Crystal record: BaCaIrO4 (I4mm)

This crystal was derived from BaSrIrO4 (I4mm; itself made from Sr2IrO4 by substitution) by replacing Sr by Ca.

Method
We optimised the atoms and lattice with plane-wave PBEsol in VASP, keeping the symmetry. For comparison we relaxed it with the machine-learned potential MACE-MPA-0.

Computing times, on virtual CPUs of a shared server
Method | k-points | One run
PBEsol (VASP) | 10×10×10 | 3 min on 2 CPUs
MACE-MPA-0 | n/a | under 1 s on 1 CPU
One run is the wall time to compute the 7-atom cell from scratch, at fixed geometry with those k-points, plus any analysis of its bands, orbitals and charges, which differs between methods.

A machine-learned potential finds that this structure, once disturbed, distorts and gains at least 31 meV per atom. The density of states is a broadened average over interpolated bands, and can be 20% or more from the value at the Fermi level itself.

Properties
Method | Formation energy (eV/atom) | Volume per atom (Å³) | Density of states at E_F (states/eV per atom)
PBEsol | −2.006 | 13.76 | 0.56
MACE-MPA-0 | −2.003 | 14.49 | n/a

It has no band gap in PBEsol, and the states at the Fermi level are mainly Ir d and O p.

Stability
At 0 K, MACE-MPA-0 finds it unstable, with imaginary vibration at the zone centre (down to 36i cm⁻¹).

Structure
The crystal is tetragonal, I4mm (No. 107), with a = 3.911 Å, c = 12.595 Å. Its sites are O 4b (0, 1/2, 0.4854), 2a (0, 0, 0.1710), 2a (0, 0, 0.8437); Ca 2a (0, 0, 0.3591); Ba 2a (0, 0, 0.6517); Ir 2a (0, 0, 0.0037).